Relaxed structures: PtCu3As2

Shear strain was applied to PtCu3As2 between [001] and [110]. The strain is the decrease of the right angle between them, in hundredths of a radian. Only the atoms relaxed in the strained cells.

PtCu3As2 (P-4m2), +1.5% shear strain between [001] and [110], relaxed in LDA (Quantum ESPRESSO):
{"group": "C2", "cell": {"a": 5.395, "b": 5.395, "c": 5.843, "beta": 90.86}, "sites": [["As", "4c", 0.2448, 0.749, 0.7031], ["Cu", "2a", 0, 0.5, 0], ["Cu", "4c", 0.2421, 0.2513, 0.701], ["Pt", "2a", 0, 0.9994, 0]]}

PtCu3As2 (P-4m2), +3% shear strain between [001] and [110], relaxed in LDA (Quantum ESPRESSO):
{"group": "C2", "cell": {"a": 5.396, "b": 5.395, "c": 5.844, "beta": 91.72}, "sites": [["As", "4c", 0.2397, 0.7478, 0.703], ["Cu", "2a", 0, 0.5001, 0], ["Cu", "4c", 0.2339, 0.2528, 0.7003], ["Pt", "2a", 0, 0.9986, 0]]}

PtCu3As2 (P-4m2), +4.5% shear strain between [001] and [110], relaxed in LDA (Quantum ESPRESSO):
{"group": "C2", "cell": {"a": 5.397, "b": 5.395, "c": 5.844, "beta": 92.58}, "sites": [["As", "4c", 0.2347, 0.7468, 0.7028], ["Cu", "2a", 0, 0.5, 0], ["Cu", "4c", 0.2258, 0.2542, 0.6992], ["Pt", "2a", 0, 0.9979, 0]]}
